Computed properties of SrPt4Ag (F-43m)

SrPt4Ag was derived from CaPt4Ag (F-43m) by replacing Ca by Sr.

How was it computed?
The geometry is from r2SCAN (our DFT code, 500 eV cutoff) under symmetry constraints. Values from PBEsol (our DFT code) follow a separate relaxation.

Computing times, on virtual CPUs of a shared AMD EPYC server
Method | k-points | One run
r2SCAN (our DFT code) | 9×9×9 | 34 s on 1 CPU
PBEsol (our DFT code) | 9×9×9 | 28 s on 1 CPU
SCAN (GPAW) | 9×9×9 | not given
MS-B86bl (VASP) | 9×9×9 | not given
HSE06 (our DFT code) | 7×7×7 | 54 s on 6 CPUs
N12-SX (VASP) | 8×8×8 | not given
One run is the wall time to compute the 6-atom cell from scratch, at fixed geometry with those k-points, plus any analysis of its bands, orbitals and charges, which differs between methods. N12-SX (VASP) takes its exact exchange from every second k-point along each axis.

The plasma energy is the unscreened one, from the bands' slopes on the Fermi surface, which was sampled on a fine grid of its own, and not on the k-mesh. It is not the plasmon's energy, which is shifted by transitions between bands. Among metals that have been measured, Drude fits to optical data mostly come within 10% of such values for simple and noble metals. They are up to about 40% lower for transition metals and their compounds, and lower still for strongly correlated ones. Spin-orbit coupling can matter with Pt: in tests on metals with 5d elements, it lowered the plasma energy by 5% typically and 17% at most. The resistivity is only the part that phonons cause in a perfect, ordered crystal, by the Boltzmann equation with harmonic phonons and no thermal expansion. In tests, half of 74 compounds measured 1.1 to 2 times r2SCAN's value, or 1.2 to 2.1 times PBEsol's, in part from their defects. A quarter measured more, carbides often several times as much, and a few about a third less than was computed. Spin-orbit coupling is left out, and can matter with Pt: in tests with Ta, W, Re, Ir and Pt, leaving it out put the resistivity 4 to 36% low.

Where are the atoms?
Cubic, F-43m (No. 216), with a = 7.630 Å
Sr 4a (0, 0, 0)
Ag 4c (1/4, 1/4, 1/4)
Pt 16e (0.125, 0.125, 0.625)

What does the calculation predict?
Property | r2SCAN | PBEsol
Formation energy (eV/atom) | −0.544 | −0.440
Volume per atom (Å³) | 18.51 | 18.07
Resistivity from phonons at 300 K (mean over directions), in μΩ cm | 25.1 | 27.9
Drude plasma energy (mean over directions), in eV | 4.38 | 4.14

It has no band gap in r2SCAN, and the states at the Fermi level are mainly Pt d. It has none in HSE06 or N12-SX either.

What is known of its stability?
At 0 K, r2SCAN finds no imaginary vibration in a supercell of 48 atoms.